Relaxed structures: Mg6CdFeO8

One point defect at a time was put into Mg6CdFeO8: O vacancy (next to 1 Cd, 1 Fe and 4 Mg); O vacancy (next to 6 Mg); Fe-on-Mg antisite (site 3 of 3). The perfect cell has 32 atoms. Its lattice was held, and the atoms relaxed.

A neutral O vacancy (next to 1 Cd, 1 Fe and 4 Mg) in Mg6CdFeO8 (P4/mmm), 32-atom cell, spin-polarized, relaxed in PBE (VASP):
{"group": "I4mm", "cell": {"a": 6.195, "c": 17.312}, "sites": [["Cd", "2a", 0, 0, 0.2091], ["Cd", "2a", 0, 0, 0.7549], ["Fe", "2a", 0, 0, 0.0094], ["Fe", "2a", 0, 0, 0.4968], ["Mg", "4b", 0, 0.5, 0.0001], ["Mg", "4b", 0, 0.5, 0.2524], ["Mg", "8c", 0.2392, 0.2392, 0.6223], ["Mg", "8c", 0.2476, 0.2476, 0.3771], ["O", "2a", 0, 0, 0.3835], ["O", "2a", 0, 0, 0.6171], ["O", "2a", 0, 0, 0.8859], ["O", "4b", 0, 0.5, 0.1255], ["O", "4b", 0, 0.5, 0.3771], ["O", "8c", 0.2473, 0.2473, 0.2522], ["O", "8c", 0.2474, 0.2474, 0.0023]]}

A neutral O vacancy (next to 6 Mg) in Mg6CdFeO8 (P4/mmm), 32-atom cell, spin-polarized, relaxed in PBE (VASP):
{"group": "I4mm", "cell": {"a": 6.195, "c": 17.312}, "sites": [["Cd", "4b", 0, 0.5, 0.2493], ["Fe", "4b", 0, 0.5, 0.4996], ["Mg", "2a", 0, 0, 0.2522], ["Mg", "2a", 0, 0, 0.4986], ["Mg", "2a", 0, 0, 0.7517], ["Mg", "2a", 0, 0, 0.9979], ["Mg", "8c", 0.2462, 0.2462, 0.6212], ["Mg", "8c", 0.25, 0.25, 0.8782], ["O", "2a", 0, 0, 0.3747], ["O", "2a", 0, 0, 0.6252], ["O", "2a", 0, 0, 0.8758], ["O", "4b", 0, 0.5, 0.1169], ["O", "4b", 0, 0.5, 0.3825], ["O", "8c", 0.2483, 0.2483, 0.7514], ["O", "8c", 0.2487, 0.2487, 0.4997]]}

A neutral Fe-on-Mg antisite (site 3 of 3) in Mg6CdFeO8 (P4/mmm), 32-atom cell, spin-polarized, relaxed in PBE (VASP):
32
Lattice="4.3805 -4.3805 0 4.3805 4.3805 0 -4.3805 0 8.656" pbc="T T T"
O 4.38 -2.19 0.005
O 2.19 0 0.015
O 6.571 0 0.015
Fe 4.38 0.128 0.051
Fe 4.38 4.253 0.051
O 4.38 -0.064 2.049
O 0 0.064 2.049
Fe 4.38 2.19 1.982
Mg 4.38 -2.19 2.107
Mg 2.19 0 2.126
Mg 6.571 0 2.126
O 2.199 -2.19 2.153
O 2.181 2.19 2.153
Mg 2.156 -2.19 4.325
O 4.38 -2.19 4.326
Cd 0 -0.013 4.337
O 2.19 0 4.314
Cd 4.38 0.013 4.337
O 6.571 0 4.314
Mg 2.225 2.19 4.325
O 0 -2.19 4.445
O 2.189 -2.19 6.493
Mg 0 2.19 6.475
O 2.191 2.19 6.493
Mg 0 -2.19 6.575
Mg -2.19 0 6.553
O 0 0.004 6.644
Mg 2.19 0 6.553
O 4.38 -0.004 6.644
O 0 2.19 8.514
Mg -2.139 -2.19 8.645
Mg 2.139 -2.19 8.645
